Relaxed structures: AlN

The amount of O in AlN was varied, by putting it in place of one N atom in cells of 72, 48 and 32 atoms. In each cell the atoms and the lattice relaxed.

O substituting for N in AlN (P63mc), 2.78% O, relaxed in PBEsol:
{"group": "P3m1", "cell": {"a": 9.355, "c": 9.996}, "sites": [["Al", "1a", 0, 0, 0.2414], ["Al", "1a", 0, 0, 0.7505], ["Al", "1b", "1/3", "2/3", 0.2499], ["Al", "1b", "1/3", "2/3", 0.75], ["Al", "1c", "2/3", "1/3", 0.2496], ["Al", "1c", "2/3", "1/3", 0.7498], ["Al", "3d", 0.2223, 0.4445, 0.5003], ["Al", "3d", 0.2224, 0.4448, 0.9998], ["Al", "3d", 0.2234, 0.1117, 0.9987], ["Al", "3d", 0.2274, 0.1137, 0.5014], ["Al", "3d", 0.5556, 0.1112, 0.4995], ["Al", "3d", 0.5557, 0.1114, 0.9998], ["Al", "6e", 0.0003, 0.3341, 0.7501], ["Al", "6e", 0.0004, 0.3338, 0.2492], ["N", "1a", 0, 0, 0.9412], ["N", "1b", "1/3", "2/3", 0.4407], ["N", "1b", "1/3", "2/3", 0.9406], ["N", "1c", "2/3", "1/3", 0.4405], ["N", "1c", "2/3", "1/3", 0.9405], ["N", "3d", 0.2218, 0.1109, 0.6905], ["N", "3d", 0.2223, 0.4445, 0.6907], ["N", "3d", 0.2223, 0.4446, 0.1906], ["N", "3d", 0.2225, 0.1113, 0.1903], ["N", "3d", 0.5555, 0.1111, 0.69], ["N", "3d", 0.5556, 0.1111, 0.1907], ["N", "6e", 0.0001, 0.3328, 0.4402], ["N", "6e", 0.0002, 0.3337, 0.9406], ["O", "1a", 0, 0, 0.4372]]}

O substituting for N in AlN (P63mc), 4.17% O, relaxed in PBEsol:
{"group": "R3", "cell": {"a": 10.804, "c": 15.019}, "sites": [["Al", "3a", 0, 0, 0.1606], ["Al", "3a", 0, 0, 0.4999], ["Al", "3a", 0, 0, 0.833], ["Al", "9b", 0, 0.8295, 0.3344], ["Al", "9b", 0.0001, 0.4998, 0.8335], ["Al", "9b", 0.0002, 0.5002, 0.4996], ["Al", "9b", 0.0004, 0.3336, 0.0004], ["Al", "9b", 0.0004, 0.8339, 0.6666], ["Al", "9b", 0.1666, 0.6671, 0.6658], ["Al", "9b", 0.1668, 0.3337, 0.5003], ["N", "3a", 0, 0, 0.6267], ["N", "3a", 0, 0, 0.9604], ["N", "9b", 0, 0.3333, 0.794], ["N", "9b", 0.0002, 0.4995, 0.2939], ["N", "9b", 0.0002, 0.8331, 0.1266], ["N", "9b", 0.0003, 0.5001, 0.9604], ["N", "9b", 0.1667, 0.6668, 0.127], ["N", "9b", 0.1667, 0.6668, 0.4603], ["N", "9b", 0.1669, 0.3339, 0.9601], ["O", "3a", 0, 0, 0.2905]]}

O substituting for N in AlN (P63mc), 6.25% O, relaxed in PBEsol:
32
Lattice="0 -5.4045 -5.0183 0 5.4026 -5.0164 6.2358 0.0009 5.0174" pbc="T T T"
Al 1.559 0.907 -7.619
O 1.559 0.896 -5.67
N 0.006 -1.798 -5.616
N 3.112 -1.798 -5.616
Al 1.559 -0.94 -4.995
Al 4.665 -0.898 -5.01
Al 3.142 1.828 -4.99
N 3.125 -3.602 -3.123
N 1.559 -0.907 -3.1
N 4.676 -0.901 -3.104
N 3.119 1.803 -3.093
N 6.229 1.802 -3.122
N 1.559 4.5 -3.106
Al 3.123 -1.808 -2.504
Al 6.232 -1.797 -2.504
Al 1.559 0.897 -2.509
Al 4.681 0.898 -2.507
Al 3.122 3.606 -2.503
N 4.658 -4.505 -0.6
N 3.129 -1.796 -0.597
N 1.559 0.892 -0.595
N 4.696 0.898 -0.599
N 6.225 3.607 -0.596
Al 6.227 -3.606 -0.018
Al 1.559 -0.916 -0.006
Al 4.689 -0.897 0.008
Al 3.127 1.797 -0.017
Al 6.212 1.829 0.027
N 4.678 -0.9 1.914
N 6.234 1.804 1.924
Al 6.23 -1.807 2.514
Al 4.672 0.899 2.51
